Relaxed structures: BiTe

In BiTe, one Te atom in 18 (site 2 of 3) was replaced by P, S or Br. All runs used one cell of 36 atoms, in which the atoms and the lattice relaxed.

BiTe (P-3m1), relaxed in LDA (CP2K):
{"group": "P-3m1", "cell": {"a": 4.404, "c": 23.611}, "sites": [["Bi", "2c", 0, 0, 0.1242], ["Bi", "2d", "1/3", "2/3", 0.2916], ["Bi", "2d", "1/3", "2/3", 0.5348], ["Te", "2c", 0, 0, 0.3645], ["Te", "2d", "1/3", "2/3", 0.0519], ["Te", "2d", "1/3", "2/3", 0.7916]]}

P substituting for Te (site 2 of 3) in BiTe (P-3m1), 1 in 18, spin-polarized, relaxed in PBE+D3(BJ) (VASP):
{"group": "P31m", "cell": {"a": 7.577, "c": 23.957}, "sites": [["Bi", "1a", 0, 0, 0.1233], ["Bi", "1a", 0, 0, 0.8706], ["Bi", "2b", "1/3", "2/3", 0.1231], ["Bi", "2b", "1/3", "2/3", 0.8745], ["Bi", "3c", 0, 0.3241, 0.5405], ["Bi", "3c", 0, 0.3321, 0.2925], ["Bi", "3c", 0, 0.6588, 0.4682], ["Bi", "3c", 0, 0.6954, 0.703], ["P", "1a", 0, 0, 0.6397], ["Te", "1a", 0, 0, 0.367], ["Te", "2b", "1/3", "2/3", 0.3664], ["Te", "2b", "1/3", "2/3", 0.635], ["Te", "3c", 0, 0.3331, 0.0505], ["Te", "3c", 0, 0.3382, 0.7898], ["Te", "3c", 0, 0.6663, 0.2093], ["Te", "3c", 0, 0.6686, 0.9468]]}

P substituting for Te (site 2 of 3) in BiTe (P-3m1), 1 in 18, spin-polarized, relaxed in LDA (CP2K):
{"group": "P31m", "cell": {"a": 7.548, "c": 23.793}, "sites": [["Bi", "1a", 0, 0, 0.1236], ["Bi", "1a", 0, 0, 0.8704], ["Bi", "2b", "1/3", "2/3", 0.1233], ["Bi", "2b", "1/3", "2/3", 0.8744], ["Bi", "3c", 0, 0.3262, 0.5393], ["Bi", "3c", 0, 0.3324, 0.2923], ["Bi", "3c", 0, 0.6604, 0.469], ["Bi", "3c", 0, 0.6946, 0.703], ["P", "1a", 0, 0, 0.6403], ["Te", "1a", 0, 0, 0.3663], ["Te", "2b", "1/3", "2/3", 0.3661], ["Te", "2b", "1/3", "2/3", 0.6351], ["Te", "3c", 0, 0.333, 0.0509], ["Te", "3c", 0, 0.3369, 0.79], ["Te", "3c", 0, 0.6663, 0.2093], ["Te", "3c", 0, 0.668, 0.9466]]}

S substituting for Te (site 2 of 3) in BiTe (P-3m1), 1 in 18, relaxed in PBE+D3(BJ) (VASP):
{"group": "P31m", "cell": {"a": 7.63, "c": 23.709}, "sites": [["Bi", "1a", 0, 0, 0.1237], ["Bi", "1a", 0, 0, 0.8732], ["Bi", "2b", "1/3", "2/3", 0.1239], ["Bi", "2b", "1/3", "2/3", 0.8739], ["Bi", "3c", 0, 0.3264, 0.5392], ["Bi", "3c", 0, 0.3327, 0.2928], ["Bi", "3c", 0, 0.6604, 0.4674], ["Bi", "3c", 0, 0.6818, 0.7048], ["S", "1a", 0, 0, 0.6458], ["Te", "1a", 0, 0, 0.3662], ["Te", "2b", "1/3", "2/3", 0.3664], ["Te", "2b", "1/3", "2/3", 0.6339], ["Te", "3c", 0, 0.3334, 0.0508], ["Te", "3c", 0, 0.3418, 0.7882], ["Te", "3c", 0, 0.6663, 0.2086], ["Te", "3c", 0, 0.6689, 0.9465]]}

S substituting for Te (site 2 of 3) in BiTe (P-3m1), 1 in 18, relaxed in LDA (CP2K):
{"group": "P31m", "cell": {"a": 7.596, "c": 23.537}, "sites": [["Bi", "1a", 0, 0, 0.1241], ["Bi", "1a", 0, 0, 0.8732], ["Bi", "2b", "1/3", "2/3", 0.1242], ["Bi", "2b", "1/3", "2/3", 0.8734], ["Bi", "3c", 0, 0.3275, 0.5385], ["Bi", "3c", 0, 0.3328, 0.293], ["Bi", "3c", 0, 0.6611, 0.4684], ["Bi", "3c", 0, 0.6817, 0.7046], ["S", "1a", 0, 0, 0.6448], ["Te", "1a", 0, 0, 0.3661], ["Te", "2b", "1/3", "2/3", 0.3665], ["Te", "2b", "1/3", "2/3", 0.6339], ["Te", "3c", 0, 0.3332, 0.0512], ["Te", "3c", 0, 0.3413, 0.788], ["Te", "3c", 0, 0.6663, 0.2088], ["Te", "3c", 0, 0.6684, 0.9462]]}

Br substituting for Te (site 2 of 3) in BiTe (P-3m1), 1 in 18, relaxed in PBE+D3(BJ) (VASP):
{"group": "P31m", "cell": {"a": 7.705, "c": 23.578}, "sites": [["Bi", "1a", 0, 0, 0.1237], ["Bi", "1a", 0, 0, 0.8797], ["Bi", "2b", "1/3", "2/3", 0.1235], ["Bi", "2b", "1/3", "2/3", 0.8758], ["Bi", "3c", 0, 0.3318, 0.5354], ["Bi", "3c", 0, 0.3328, 0.291], ["Bi", "3c", 0, 0.6535, 0.7105], ["Bi", "3c", 0, 0.6643, 0.4645], ["Br", "1a", 0, 0, 0.6412], ["Te", "1a", 0, 0, 0.3638], ["Te", "2b", "1/3", "2/3", 0.3638], ["Te", "2b", "1/3", "2/3", 0.6353], ["Te", "3c", 0, 0.3327, 0.0513], ["Te", "3c", 0, 0.3362, 0.7898], ["Te", "3c", 0, 0.6655, 0.9483], ["Te", "3c", 0, 0.6659, 0.2075]]}

Br substituting for Te (site 2 of 3) in BiTe (P-3m1), 1 in 18, relaxed in LDA (CP2K):
{"group": "P31m", "cell": {"a": 7.666, "c": 23.412}, "sites": [["Bi", "1a", 0, 0, 0.1238], ["Bi", "1a", 0, 0, 0.8796], ["Bi", "2b", "1/3", "2/3", 0.1237], ["Bi", "2b", "1/3", "2/3", 0.8754], ["Bi", "3c", 0, 0.3323, 0.535], ["Bi", "3c", 0, 0.333, 0.2912], ["Bi", "3c", 0, 0.6535, 0.7104], ["Bi", "3c", 0, 0.6645, 0.4658], ["Br", "1a", 0, 0, 0.6399], ["Te", "1a", 0, 0, 0.3638], ["Te", "2b", "1/3", "2/3", 0.364], ["Te", "2b", "1/3", "2/3", 0.6354], ["Te", "3c", 0, 0.3328, 0.0514], ["Te", "3c", 0, 0.3371, 0.7893], ["Te", "3c", 0, 0.6659, 0.9481], ["Te", "3c", 0, 0.6661, 0.2075]]}
